Relaxed structures: ZrO2

A uniaxial stress strained ZrO2 along [100]. Positive strain is tensile. The atoms and the rest of the lattice relaxed, so that the only stress is the imposed one.

ZrO2 (P42/nmc), +1% uniaxial strain along [100], relaxed in r2SCAN (VASP):
{"group": "Pmmn", "origin": 2, "cell": {"a": 3.582, "b": 3.639, "c": 5.221}, "sites": [["O", "2b", 0.25, 0.75, 0.0519], ["O", "2b", 0.25, 0.75, 0.5532], ["Zr", "2a", 0.25, 0.25, 0.7488]]}

ZrO2 (P42/nmc), +1% uniaxial strain along [100], relaxed in TM (VASP):
{"group": "Pmmn", "origin": 2, "cell": {"a": 3.585, "b": 3.642, "c": 5.224}, "sites": [["O", "2b", 0.25, 0.75, 0.051], ["O", "2b", 0.25, 0.75, 0.5526], ["Zr", "2a", 0.25, 0.25, 0.7489]]}

ZrO2 (P42/nmc), +1% uniaxial strain along [100], relaxed in LAK (VASP):
{"group": "Pmmn", "origin": 2, "cell": {"a": 3.61, "b": 3.667, "c": 5.311}, "sites": [["O", "2b", 0.25, 0.75, 0.0593], ["O", "2b", 0.25, 0.75, 0.5601], ["Zr", "2a", 0.25, 0.25, 0.7486]]}

ZrO2 (P42/nmc), +2% uniaxial strain along [100], relaxed in r2SCAN (VASP):
{"group": "Pmmn", "origin": 2, "cell": {"a": 3.562, "b": 3.675, "c": 5.218}, "sites": [["O", "2b", 0.25, 0.75, 0.0518], ["O", "2b", 0.25, 0.75, 0.5541], ["Zr", "2a", 0.25, 0.25, 0.7476]]}

ZrO2 (P42/nmc), +2% uniaxial strain along [100], relaxed in TM (VASP):
{"group": "Pmmn", "origin": 2, "cell": {"a": 3.565, "b": 3.678, "c": 5.22}, "sites": [["O", "2b", 0.25, 0.75, 0.0506], ["O", "2b", 0.25, 0.75, 0.5536], ["Zr", "2a", 0.25, 0.25, 0.7477]]}

ZrO2 (P42/nmc), +3% uniaxial strain along [100], relaxed in r2SCAN (VASP):
{"group": "Pmmn", "origin": 2, "cell": {"a": 3.543, "b": 3.711, "c": 5.216}, "sites": [["O", "2b", 0.25, 0.75, 0.0517], ["O", "2b", 0.25, 0.75, 0.5551], ["Zr", "2a", 0.25, 0.25, 0.7463]]}

ZrO2 (P42/nmc), +3% uniaxial strain along [100], relaxed in PBEsol (VASP):
{"group": "Pmmn", "origin": 2, "cell": {"a": 3.527, "b": 3.694, "c": 5.166}, "sites": [["O", "2b", 0.25, 0.75, 0.0466], ["O", "2b", 0.25, 0.75, 0.5509], ["Zr", "2a", 0.25, 0.25, 0.7468]]}

ZrO2 (P42/nmc), +3% uniaxial strain along [100], relaxed in TM (VASP):
{"group": "Pmmn", "origin": 2, "cell": {"a": 3.545, "b": 3.714, "c": 5.217}, "sites": [["O", "2b", 0.25, 0.75, 0.0503], ["O", "2b", 0.25, 0.75, 0.5546], ["Zr", "2a", 0.25, 0.25, 0.7465]]}

ZrO2 (P42/nmc), +3% uniaxial strain along [100], other dimensions held, relaxed in r2SCAN (VASP):
{"group": "Pmmn", "origin": 2, "cell": {"a": 3.603, "b": 3.711, "c": 5.225}, "sites": [["O", "2b", 0.25, 0.75, 0.0556], ["O", "2b", 0.25, 0.75, 0.5572], ["Zr", "2a", 0.25, 0.25, 0.7474]]}

ZrO2 (P42/nmc), +3% uniaxial strain along [100], other dimensions held, relaxed in PBEsol (VASP):
{"group": "Pmmn", "origin": 2, "cell": {"a": 3.587, "b": 3.694, "c": 5.176}, "sites": [["O", "2b", 0.25, 0.75, 0.0509], ["O", "2b", 0.25, 0.75, 0.5531], ["Zr", "2a", 0.25, 0.25, 0.7477]]}

ZrO2 (P42/nmc), +3% uniaxial strain along [100], other dimensions held, relaxed in TM (VASP):
{"group": "Pmmn", "origin": 2, "cell": {"a": 3.606, "b": 3.714, "c": 5.228}, "sites": [["O", "2b", 0.25, 0.75, 0.0541], ["O", "2b", 0.25, 0.75, 0.5563], ["Zr", "2a", 0.25, 0.25, 0.7476]]}
